Relaxed structures: Ge

In pure Ge, every Ge atom was replaced by Si or Sn. Each began in the structure of Ge, and the atoms and the lattice relaxed within its symmetry.

Sn (R-3), relaxed in PBE (VASP):
{"group": "R-3", "cell": {"a": 11.492, "c": 6.744}, "sites": [["Sn", "6c", 0, 0, 0.2812], ["Sn", "18f", 0.0432, 0.2682, 0.216]]}
